Relaxed structures: FeAlSi

In FeAlSi, one Al atom in 9 was replaced by Ni, Zn or Pb. All runs used one cell of 27 atoms, in which the atoms and the lattice relaxed.

FeAlSi (I4mm), spin-polarized, relaxed in HSE06:
{"group": "I4mm", "cell": {"a": 3.044, "c": 7.814}, "sites": [["Al", "2a", 0, 0, 0.328], ["Fe", "2a", 0, 0, 0.0009], ["Si", "2a", 0, 0, 0.6412]]}

Ni substituting for Al in FeAlSi (I4mm), 1 in 9, spin-polarized, relaxed in PBEsol:
{"group": "I4mm", "cell": {"a": 8.976, "c": 7.852}, "sites": [["Al", "8c", 0.1661, 0.1661, 0.4914], ["Al", "8d", 0, 0.3318, 0.9972], ["Fe", "2a", 0, 0, 0.6507], ["Fe", "8c", 0.1754, 0.1754, 0.1722], ["Fe", "8d", 0, 0.3326, 0.6698], ["Ni", "2a", 0, 0, 0.9799], ["Si", "2a", 0, 0, 0.2798], ["Si", "8c", 0.1558, 0.1558, 0.8159], ["Si", "8d", 0, 0.3331, 0.3088]]}

Ni substituting for Al in FeAlSi (I4mm), 1 in 9, spin-polarized, relaxed in HSE06 (doubtful):
{"group": "I4mm", "cell": {"a": 9.011, "c": 7.84}, "sites": [["Al", "8c", 0.1681, 0.1681, 0.493], ["Al", "8d", 0, 0.3306, 0.9982], ["Fe", "2a", 0, 0, 0.6478], ["Fe", "8c", 0.171, 0.171, 0.1737], ["Fe", "8d", 0, 0.333, 0.6683], ["Ni", "2a", 0, 0, 0.984], ["Si", "2a", 0, 0, 0.2917], ["Si", "8c", 0.1567, 0.1567, 0.8097], ["Si", "8d", 0, 0.3348, 0.3092]]}

Zn substituting for Al in FeAlSi (I4mm), 1 in 9, spin-polarized, relaxed in PBEsol:
{"group": "I4mm", "cell": {"a": 9.081, "c": 7.805}, "sites": [["Al", "8c", 0.1669, 0.1669, 0.4929], ["Al", "8d", 0, 0.3335, 0.9941], ["Fe", "2a", 0, 0, 0.6609], ["Fe", "8c", 0.1699, 0.1699, 0.1693], ["Fe", "8d", 0, 0.3326, 0.6682], ["Si", "2a", 0, 0, 0.3032], ["Si", "8c", 0.1639, 0.1639, 0.8106], ["Si", "8d", 0, 0.3328, 0.3084], ["Zn", "2a", 0, 0, 0.9939]]}

Zn substituting for Al in FeAlSi (I4mm), 1 in 9, spin-polarized, relaxed in HSE06:
{"group": "I4mm", "cell": {"a": 9.097, "c": 7.817}, "sites": [["Al", "8c", 0.1672, 0.1672, 0.494], ["Al", "8d", 0, 0.333, 0.9954], ["Fe", "2a", 0, 0, 0.6605], ["Fe", "8c", 0.1695, 0.1695, 0.1702], ["Fe", "8d", 0, 0.333, 0.6681], ["Si", "2a", 0, 0, 0.3035], ["Si", "8c", 0.1644, 0.1644, 0.8083], ["Si", "8d", 0, 0.3331, 0.3075], ["Zn", "2a", 0, 0, 0.9943]]}

Pb substituting for Al in FeAlSi (I4mm), 1 in 9, spin-polarized, relaxed in PBEsol:
{"group": "I4mm", "cell": {"a": 9.199, "c": 8.012}, "sites": [["Al", "8c", 0.1707, 0.1707, 0.4928], ["Al", "8d", 0, 0.3362, 0.9929], ["Fe", "2a", 0, 0, 0.6517], ["Fe", "8c", 0.1679, 0.1679, 0.1789], ["Fe", "8d", 0, 0.334, 0.6702], ["Pb", "2a", 0, 0, 0.994], ["Si", "2a", 0, 0, 0.3321], ["Si", "8c", 0.1719, 0.1719, 0.7971], ["Si", "8d", 0, 0.3331, 0.3066]]}

Pb substituting for Al in FeAlSi (I4mm), 1 in 9, spin-polarized, relaxed in HSE06:
{"group": "I4mm", "cell": {"a": 9.262, "c": 7.976}, "sites": [["Al", "8c", 0.1686, 0.1686, 0.4948], ["Al", "8d", 0, 0.3367, 0.9939], ["Fe", "2a", 0, 0, 0.6529], ["Fe", "8c", 0.1676, 0.1676, 0.1757], ["Fe", "8d", 0, 0.3339, 0.6694], ["Pb", "2a", 0, 0, 0.9907], ["Si", "2a", 0, 0, 0.3269], ["Si", "8c", 0.1742, 0.1742, 0.7999], ["Si", "8d", 0, 0.3331, 0.3065]]}
